Crystal record: La2GaO2 (I4/mmm)

This crystal was modelled from La2InO2 (I4/mmm) by replacing In by Ga.

The geometry is from r2SCAN (our DFT code, 500 eV cutoff) under symmetry constraints. Values from the hybrid HSE06 (our DFT code), PBEsol (Quantum ESPRESSO) and the hybrid HSEsol+SOC (our DFT code) follow a separate relaxation.

Computing times, on virtual CPUs of a shared Intel Xeon server
Method | k-points | One run
r2SCAN (our DFT code) | 9×9×9 | 68 s on 1 CPU
PBEsol (Quantum ESPRESSO) | 9×9×9 | not given
r2SCAN (our DFT code, second run) | 9×9×9 | 3.6 min on 1 CPU
HSE06 (our DFT code) | 7×7×7 | 49 s on 4 CPUs
HSEsol+SOC (our DFT code) | 7×7×7 | 1.8 min on 12 CPUs
One run is the wall time to compute the 5-atom cell from scratch, at fixed geometry with those k-points, plus any analysis of its bands, orbitals and charges, which differs between methods.

A machine-learned potential finds that this structure, once disturbed, distorts and gains at least 25 meV per atom. HSE06 tends to make a metal's bands too wide and its moments too large, so a GGA is often nearer to measurement. HSEsol+SOC tends to make a metal's bands too wide and its moments too large, so a GGA is often nearer to measurement. HSEsol is HSE06's screened hybrid on PBEsol in place of PBE. The density of states is a broadened average over interpolated bands, and can be 20% or more from the value at the Fermi level itself.

The crystal is tetragonal (I4/mmm). Its primitive cell in JSON:
{"lattice_angstrom": [[0.0, -4.0599, 0.0], [-4.0599, 0.0, 0.0], [2.03, 2.03, -6.8565]], "species": ["O", "O", "Ga", "La", "La"], "fractional": [[0.75, 0.25, 0.5], [0.25, 0.75, 0.5], [0.0, 0.0, 0.0], [0.6612, 0.6612, 0.3223], [0.3388, 0.3388, 0.6777]]}

Property | r2SCAN | HSE06 | PBEsol | HSEsol+SOC
Formation energy (eV/atom) | −2.534 | −2.406 | −2.378 | n/a
Volume per atom (Å³) | 22.60 | 23.34 | 21.65 | 21.54
Density of states at E_F (states/eV per atom) | 0.99 | 0.80 | 0.95 | 0.73

It has no band gap in r2SCAN, and the states at the Fermi level are mainly Ga p and La d. It has none in HSE06 or HSEsol+SOC either.

At 0 K, the machine-learned potential MACE-MPA-0 finds it unstable, with imaginary vibration at the zone centre (down to 48i cm⁻¹).